Tetragonal La2Y4Sn3N2 from first principles

This crystal was built from La6Sn3O2 (I4/mmm) by replacing O by N, then replacing 66.7% of the La by Y in an ordered pattern.

We optimised the atoms and lattice with plane-wave r2SCAN in VASP, keeping the symmetry. For comparison we relaxed it with PBEsol (VASP) and the machine-learned potential SevenNet-0.

Computing times, on virtual CPUs of a shared Intel Xeon server
Method | k-points | One run
r2SCAN (VASP) | 6×6×6 | 2.1 min on 12 CPUs
PBEsol (VASP) | 6×6×6 | 2 min on 8 CPUs
SCAN (VASP) | 6×6×6 | 15 min on 2 CPUs
MS-B86bl (VASP) | 6×6×6 | 6.9 min on 4 CPUs
HSE06 (VASP) | 6×6×6 | 62 min on 16 CPUs
SevenNet-0 | n/a | under 1 s on 1 CPU
One run is the wall time to compute the 11-atom cell from scratch, at fixed geometry with those k-points, plus any analysis of its bands, orbitals and charges, which differs between methods. HSE06 (VASP) takes its exact exchange from every second k-point along each axis.

The density of states is a broadened average over interpolated bands, and can be 20% or more from the value at the Fermi level itself.

Tetragonal, I-4m2 (No. 119), with a = 4.811 Å, c = 25.370 Å
N 4e (0, 0, 0.3935)
Sn 2a (0, 0, 0), 4e (0, 0, 0.1795)
Y 4e (0, 0, 0.3054), 4f (1/2, 0, 0.0923)
La 4f (0, 1/2, 0.0816)

Formation energy (eV/atom): r2SCAN gives −1.193, PBEsol gives −1.070, SevenNet-0 gives −1.059
Volume per atom (Å³): r2SCAN gives 26.69, PBEsol gives 25.74, SevenNet-0 gives 26.76
Bulk modulus (GPa): SevenNet-0 gives 61
Density of states within 0.4 eV of E_F (states/eV per atom): r2SCAN gives 0.17, PBEsol gives 0.25

It has no band gap in r2SCAN, and the states at the Fermi level are mainly Y d and Sn p.

At 0 K, SevenNet-0 finds no imaginary vibration in a supercell of 44 atoms. Its r2SCAN energy of mixing from La6Sn3N2 and Y6Sn3N2 in the I4/mmm structure is +52 meV/atom.